Computed properties of Sc5PTe4 (Immm)

This crystal was built from Sc5AsS4 (Immm) by replacing S by Te, then replacing As by P.

Structure relaxed by r2SCAN in our DFT code. Relaxed separately: the hybrid HSE06 (our DFT code), PBEsol (our DFT code) and the machine-learned potential PET-MAD-S 1.6.

Computing times, on virtual CPUs of a shared AMD EPYC server
Method | k-points | One run
r2SCAN (our DFT code) | 7×7×7 | 1.8 min on 1 CPU
r2SCAN (VASP) | 7×7×7 | not given
PBEsol (our DFT code) | 7×7×7 | 57 s on 1 CPU
r2SCAN+D3(BJ) (our DFT code) | 7×7×7 | 1.7 min on 1 CPU
HSE06 (our DFT code) | 7×7×7 | 58 s on 12 CPUs
PET-MAD-S 1.6 | n/a | under 1 s on 1 CPU
One run is the wall time to compute the 10-atom cell from scratch, at fixed geometry with those k-points, plus any analysis of its bands, orbitals and charges, which differs between methods.

The formation energy's elemental references include orthorhombic P. HSE06 tends to make a metal's bands too wide and its moments too large, so a GGA is often nearer to measurement. The density of states is a broadened average over interpolated bands, and can be 20% or more from the value at the Fermi level itself.

The crystal is orthorhombic (Immm). Its primitive cell in POSCAR format:
Sc5PTe4
1.0
-4.023 0 0
0 5.7374 0
2.0115 -2.8687 -10.4569
Te Sc P
4 5 1
Direct
0.3972 0.8972 0.7944
0.6028 0.1028 0.2056
0.1911 0.6911 0.3821
0.8089 0.3089 0.6179
0 0 0
0.7921 0.7921 0.5843
0.2079 0.2079 0.4157
0.5789 0.5789 0.1578
0.4211 0.4211 0.8422
0 0.5 0

Property | r2SCAN | HSE06 | PBEsol | PET-MAD-S 1.6
Formation energy (eV/atom) | −1.388 | −1.356 | −1.261 | −1.399
Volume per atom (Å³) | 24.14 | 23.77 | 23.13 | 24.13
Bulk modulus (GPa) | n/a | n/a | 74 | 65
Density of states at E_F (states/eV per atom) | 0.72 | 0.55 | 0.69 | n/a
Shear modulus (GPa) | n/a | n/a | 36 | 37
Debye temperature from elasticity (K) | n/a | n/a | 299 | 303
Highest phonon at Γ (cm⁻¹) | n/a | n/a | 361 | 362

It has no band gap in r2SCAN, and the states at the Fermi level are mainly Sc d. It has none in HSE06 either.

At 0 K, PBEsol finds no imaginary vibration at the zone centre.